Relaxed structures: Zr2MnS4

In Zr2MnS4, the spins of the Mn atoms were started parallel, alternating in sign from one plane of Mn to the next, or absent. The atoms, the lattice and the sizes of the moments relaxed in each state.

Zr2MnS4 (Fd-3m), spins ferromagnetic, relaxed in PBEsol (Quantum ESPRESSO):
{"group": "Fd-3m", "origin": 2, "cell": {"a": 10.397}, "sites": [["Mn", "8a", 0.125, 0.125, 0.125], ["S", "32e", 0.0023, 0.0023, 0.7477], ["Zr", "16d", 0, 0, 0.5]]}

Zr2MnS4 (Fd-3m), spins alternating (001) planes, relaxed in PBEsol (Quantum ESPRESSO):
{"group": "Fd-3m", "origin": 2, "cell": {"a": 10.397}, "sites": [["Mn", "8b", 0.125, 0.125, 0.625], ["S", "32e", 0.0022, 0.0022, 0.2478], ["Zr", "16c", 0, 0, 0]]}

Zr2MnS4 (Fd-3m), no spin, relaxed in PBEsol (Quantum ESPRESSO):
{"group": "Fd-3m", "origin": 2, "cell": {"a": 10.17}, "sites": [["Mn", "8a", 0.125, 0.125, 0.125], ["S", "32e", 0.003, 0.003, 0.247], ["Zr", "16d", 0, 0, 0.5]]}
